Sc4Sb2SiP (P-3m1)

Sc4Sb2SiP was built from Hf4Sb2AsP (P-3m1) by replacing Hf by Sc, then replacing As by Si.

The DFT code relaxed the cell in r2SCAN, with the DFT code's soft PAW datasets, plane waves to 500 eV, Gaussian smearing of 0.1 eV. A copy was also relaxed with PBEsol, the machine-learned potential MACE-MPA-0 and the hybrid HISS.

Computing times, on virtual CPUs of a shared Intel Xeon server
Method | k-points | One run
r2SCAN | 11×11×3 | 1.8 min on 1 CPU
PBEsol | 11×11×3 | 89 s on 1 CPU
HSE06 | 9×9×3 | 2.8 min on 6 CPUs
HISS | 9×9×3 | 4.6 min on 6 CPUs
MACE-MPA-0 | n/a | under 1 s on 1 CPU
One run is the wall time to compute the 8-atom cell from scratch, at fixed geometry with those k-points, plus any analysis of its bands, orbitals and charges, which differs between methods.

The formation energy's elemental references include orthorhombic P. HISS tends to make a metal's bands too wide and its moments too large, so a GGA is often nearer to measurement. HISS is a doubly range-separated hybrid on PBE, with exact exchange only at middle range. The density of states is a broadened average over interpolated bands, and can be 20% or more from the value at the Fermi level itself.

Property | Method and value
Formation energy (eV/atom) | r2SCAN gives −1.092, PBEsol gives −0.992, MACE-MPA-0 gives −0.939
Volume per atom (Å³) | r2SCAN gives 22.44, PBEsol gives 21.50, MACE-MPA-0 gives 22.22, HISS gives 22.35
Bulk modulus (GPa) | r2SCAN gives 79, PBEsol gives 81, MACE-MPA-0 gives 72
Density of states at E_F (states/eV per atom) | r2SCAN gives 0.35, PBEsol gives 0.36, HISS gives 0.26
Shear modulus (GPa) | r2SCAN gives 36, PBEsol gives 36, MACE-MPA-0 gives 29
Debye temperature from elasticity (K) | r2SCAN gives 335, PBEsol gives 334, MACE-MPA-0 gives 301

It has no band gap in r2SCAN, and the states at the Fermi level are mainly Sc d and Sb p. It has none in HSE06 or HISS either.

At 0 K, PBEsol finds no imaginary vibration at the zone centre.

The crystal is trigonal (P-3m1). Its primitive cell in extended XYZ format, in Å:
8
Lattice="3.8965 0 0 -1.9483 3.3745 0 0 0 13.654" pbc="T T T"
P 0 0 6.827
Si 0 0 0
Sb 0 2.25 10.186
Sb 1.948 1.125 3.469
Sc 0 2.25 1.553
Sc 1.948 1.125 12.101
Sc 0 2.25 5.37
Sc 1.948 1.125 8.284